Relaxed structures: Pd3Ni3GeSi2

Biaxial strain was applied to Pd3Ni3GeSi2 in the (0001) plane. Positive strain is tensile. The atoms and the rest of the lattice relaxed, so that the only stress is the imposed one.

Pd3Ni3GeSi2 (P-6), relaxed in WC (GPAW):
{"group": "P-6", "cell": {"a": 6.145, "c": 3.498}, "sites": [["Ge", "1a", 0, 0, 0], ["Ni", "3j", 0.4173, 0.083, 0], ["Pd", "3k", 0.0737, 0.7237, 0.5], ["Si", "1c", "1/3", "2/3", 0], ["Si", "1f", "2/3", "1/3", 0.5]]}

Pd3Ni3GeSi2 (P-6), relaxed in revTPSS (VASP):
{"group": "P-6", "cell": {"a": 6.15, "c": 3.452}, "sites": [["Ge", "1a", 0, 0, 0], ["Ni", "3j", 0.4176, 0.083, 0], ["Pd", "3k", 0.0737, 0.7247, 0.5], ["Si", "1c", "1/3", "2/3", 0], ["Si", "1f", "2/3", "1/3", 0.5]]}

Pd3Ni3GeSi2 (P-6), -1% biaxial strain in the (0001) plane, relaxed in PBEsol (VASP):
{"group": "P-6", "cell": {"a": 6.088, "c": 3.519}, "sites": [["Ge", "1a", 0, 0, 0], ["Ni", "3j", 0.4183, 0.0837, 0], ["Pd", "3k", 0.0747, 0.7247, 0.5], ["Si", "1c", "1/3", "2/3", 0], ["Si", "1f", "2/3", "1/3", 0.5]]}

Pd3Ni3GeSi2 (P-6), -1% biaxial strain in the (0001) plane, relaxed in WC (GPAW):
{"group": "P-6", "cell": {"a": 6.084, "c": 3.551}, "sites": [["Ge", "1a", 0, 0, 0], ["Ni", "3j", 0.419, 0.0839, 0], ["Pd", "3k", 0.075, 0.7259, 0.5], ["Si", "1c", "1/3", "2/3", 0], ["Si", "1f", "2/3", "1/3", 0.5]]}

Pd3Ni3GeSi2 (P-6), -2% biaxial strain in the (0001) plane, relaxed in PBEsol (VASP):
{"group": "P-6", "cell": {"a": 6.027, "c": 3.57}, "sites": [["Ge", "1a", 0, 0, 0], ["Ni", "3j", 0.42, 0.0846, 0], ["Pd", "3k", 0.0761, 0.727, 0.5], ["Si", "1c", "1/3", "2/3", 0], ["Si", "1f", "2/3", "1/3", 0.5]]}

Pd3Ni3GeSi2 (P-6), -2% biaxial strain in the (0001) plane, relaxed in WC (GPAW):
{"group": "P-6", "cell": {"a": 6.023, "c": 3.602}, "sites": [["Ge", "1a", 0, 0, 0], ["Ni", "3j", 0.4207, 0.0846, 0], ["Pd", "3k", 0.0763, 0.7283, 0.5], ["Si", "1c", "1/3", "2/3", 0], ["Si", "1f", "2/3", "1/3", 0.5]]}

Pd3Ni3GeSi2 (P-6), -3% biaxial strain in the (0001) plane, relaxed in PBEsol (VASP):
{"group": "P-6", "cell": {"a": 5.965, "c": 3.623}, "sites": [["Ge", "1a", 0, 0, 0], ["Ni", "3j", 0.4217, 0.0854, 0], ["Pd", "3k", 0.0775, 0.7294, 0.5], ["Si", "1c", "1/3", "2/3", 0], ["Si", "1f", "2/3", "1/3", 0.5]]}

Pd3Ni3GeSi2 (P-6), -3% biaxial strain in the (0001) plane, relaxed in WC (GPAW):
{"group": "P-6", "cell": {"a": 5.961, "c": 3.652}, "sites": [["Ge", "1a", 0, 0, 0], ["Ni", "3j", 0.4222, 0.0852, 0], ["Pd", "3k", 0.0776, 0.7308, 0.5], ["Si", "1c", "1/3", "2/3", 0], ["Si", "1f", "2/3", "1/3", 0.5]]}

Pd3Ni3GeSi2 (P-6), -3% biaxial strain in the (0001) plane, relaxed in revTPSS (VASP):
{"group": "P-6", "cell": {"a": 5.965, "c": 3.615}, "sites": [["Ge", "1a", 0, 0, 0], ["Ni", "3j", 0.4229, 0.0858, 0], ["Pd", "3k", 0.0783, 0.7317, 0.5], ["Si", "1c", "1/3", "2/3", 0], ["Si", "1f", "2/3", "1/3", 0.5]]}

Pd3Ni3GeSi2 (P-6), -3% biaxial strain in the (0001) plane, other dimensions held, relaxed in PBEsol (VASP):
{"group": "P-6", "cell": {"a": 5.965, "c": 3.462}, "sites": [["Ge", "1a", 0, 0, 0], ["Ni", "3j", 0.4193, 0.0838, 0], ["Pd", "3k", 0.0754, 0.7282, 0.5], ["Si", "1c", "1/3", "2/3", 0], ["Si", "1f", "2/3", "1/3", 0.5]]}

Pd3Ni3GeSi2 (P-6), -3% biaxial strain in the (0001) plane, other dimensions held, relaxed in WC (GPAW):
{"group": "P-6", "cell": {"a": 5.961, "c": 3.498}, "sites": [["Ge", "1a", 0, 0, 0], ["Ni", "3j", 0.42, 0.084, 0], ["Pd", "3k", 0.0758, 0.7295, 0.5], ["Si", "1c", "1/3", "2/3", 0], ["Si", "1f", "2/3", "1/3", 0.5]]}
